Relaxed structures: AgBiO2

In AgBiO2, every Ag atom was replaced by Li, Cu or Au. Each began in the structure of AgBiO2, and the atoms and the lattice relaxed within its symmetry.

AuBiO2 (P4mm), held on the lattice of AgBiO2, relaxed in PBE+D3(BJ):
{"group": "P4mm", "cell": {"a": 4.066, "c": 3.675}, "sites": [["Au", "1a", 0, 0, 0.2976], ["Bi", "1b", 0.5, 0.5, 0.7002], ["O", "2c", 0, 0.5, 0.0011]]}
